Relaxed structures: Sb10Te3

Biaxial strain was applied to Sb10Te3 in the (0001) plane. Positive strain is tensile. The atoms and the rest of the lattice relaxed, so that the only stress is the imposed one.

Sb10Te3 (R-3m), relaxed in PBEsol (VASP):
{"group": "R-3m", "cell": {"a": 4.316, "c": 73.627}, "sites": [["Sb", "6c", 0, 0, 0.0805], ["Sb", "6c", 0, 0, 0.1519], ["Sb", "6c", 0, 0, 0.2319], ["Sb", "6c", 0, 0, 0.3072], ["Sb", "6c", 0, 0, 0.4644], ["Te", "3a", 0, 0, 0], ["Te", "6c", 0, 0, 0.3825]]}

Sb10Te3 (R-3m), -3% biaxial strain in the (0001) plane, relaxed in PBEsol (VASP):
{"group": "R-3m", "cell": {"a": 4.186, "c": 76.416}, "sites": [["Sb", "6c", 0, 0, 0.0806], ["Sb", "6c", 0, 0, 0.1521], ["Sb", "6c", 0, 0, 0.2316], ["Sb", "6c", 0, 0, 0.3072], ["Sb", "6c", 0, 0, 0.4644], ["Te", "3a", 0, 0, 0], ["Te", "6c", 0, 0, 0.3827]]}

Sb10Te3 (R-3m), -1.5% biaxial strain in the (0001) plane, relaxed in PBEsol (VASP):
{"group": "R-3m", "cell": {"a": 4.251, "c": 74.941}, "sites": [["Sb", "6c", 0, 0, 0.0806], ["Sb", "6c", 0, 0, 0.152], ["Sb", "6c", 0, 0, 0.2318], ["Sb", "6c", 0, 0, 0.3072], ["Sb", "6c", 0, 0, 0.4644], ["Te", "3a", 0, 0, 0], ["Te", "6c", 0, 0, 0.3826]]}

Sb10Te3 (R-3m), +1.5% biaxial strain in the (0001) plane, relaxed in PBEsol (VASP):
{"group": "R-3m", "cell": {"a": 4.381, "c": 72.451}, "sites": [["Sb", "6c", 0, 0, 0.0804], ["Sb", "6c", 0, 0, 0.1518], ["Sb", "6c", 0, 0, 0.2321], ["Sb", "6c", 0, 0, 0.3072], ["Sb", "6c", 0, 0, 0.4644], ["Te", "3a", 0, 0, 0], ["Te", "6c", 0, 0, 0.3825]]}

Sb10Te3 (R-3m), +3% biaxial strain in the (0001) plane, relaxed in PBEsol (VASP):
{"group": "R-3m", "cell": {"a": 4.445, "c": 71.295}, "sites": [["Sb", "6c", 0, 0, 0.0803], ["Sb", "6c", 0, 0, 0.1518], ["Sb", "6c", 0, 0, 0.2322], ["Sb", "6c", 0, 0, 0.3072], ["Sb", "6c", 0, 0, 0.4644], ["Te", "3a", 0, 0, 0], ["Te", "6c", 0, 0, 0.3824]]}

Sb10Te3 (R-3m), +3% biaxial strain in the (0001) plane, other dimensions held, relaxed in PBEsol (VASP):
{"group": "R-3m", "cell": {"a": 4.445, "c": 73.636}, "sites": [["Sb", "6c", 0, 0, 0.0806], ["Sb", "6c", 0, 0, 0.1515], ["Sb", "6c", 0, 0, 0.2325], ["Sb", "6c", 0, 0, 0.3074], ["Sb", "6c", 0, 0, 0.4647], ["Te", "3a", 0, 0, 0], ["Te", "6c", 0, 0, 0.3816]]}
